Tetragonal Cr5Cu from first principles

Cr5Cu was modelled from Nb5Cu (P4/mmm) by replacing Nb by Cr.

Method
Structure relaxed by r2SCAN in our DFT code. Relaxed separately: the hybrid HSE06 (our DFT code) and PBEsol (our DFT code).

Computing times, on virtual CPUs of a shared AMD EPYC server
Method | k-points | One run
r2SCAN (our DFT code) | 13×13×5 | 32 s on 1 CPU
r2SCAN (GPAW) | 13×13×5 | not given
PBEsol (our DFT code) | 13×13×5 | 22 s on 1 CPU
r2SCAN+rVV10 (our DFT code) | 13×13×5 | 21 s on 1 CPU
HSE06 (our DFT code) | 11×11×4 | 41 s on 4 CPUs
RPA@r2SCAN (VASP) | n/a | not given
One run is the wall time to compute the 6-atom cell from scratch, at fixed geometry with those k-points, plus any analysis of its bands, orbitals and charges, which differs between methods. The RPA's time for a cell covers about twenty starts of its program, on the primitive cell and several k-meshes, which count as one run.

The properties listed below are for a state with no moment on Cr. Bulk Cr5Cu was computed without spin, since parallel spins gain little or nothing in it. At its relaxed geometry under PBEsol, an antiparallel start keeps its moments and ends about 5 meV per magnetic atom lower, which may be the k-mesh's error, so whether it is magnetic is left open. HSE06 tends to make a metal's bands too wide and its moments too large, so a GGA is often nearer to measurement. The density of states is a broadened average over interpolated bands, and can be 20% or more from the value at the Fermi level itself.

Properties
Property | Method and value
Formation energy (eV/atom) | r2SCAN gives 0.435, HSE06 gives 1.161, PBEsol gives 0.202
Volume per atom (Å³) | r2SCAN gives 11.45, HSE06 gives 11.30, PBEsol gives 11.29
Bulk modulus (GPa) | PBEsol gives 252
Density of states at E_F (states/eV per atom) | r2SCAN gives 0.93, HSE06 gives 0.65, PBEsol gives 0.96
Shear modulus (GPa) | PBEsol gives 95
Debye temperature from elasticity (K) | PBEsol gives 514

It has no band gap in r2SCAN, and the states at the Fermi level are mainly Cr d. It has none in HSE06 either. The machine-learned potential SevenNet-l3i5 disagrees on the shear modulus, giving 55 GPa.

Stability
At 0 K, PBEsol finds no imaginary vibration at the zone centre. In r2SCAN it is unstable against its elements. The RPA's numerical error is about 5 meV per atom in a crystal with a clear gap and 15 in one without, or at times three times that, so it doesn't resolve smaller differences. Its formation energies count from magnetic elements whose own energies can be 0.1 to 0.2 eV per atom off. In RPA@r2SCAN (VASP), at the r2SCAN geometry, this crystal's formation energy from the elements is 0.179 eV/atom.

Structure
The crystal is tetragonal, P4/mmm (No. 123), with a = 2.855 Å, c = 8.428 Å. Its sites are Cu 1d (1/2, 1/2, 1/2); Cr 1a (0, 0, 0), 2g (0, 0, 0.324), 2h (1/2, 1/2, 0.168).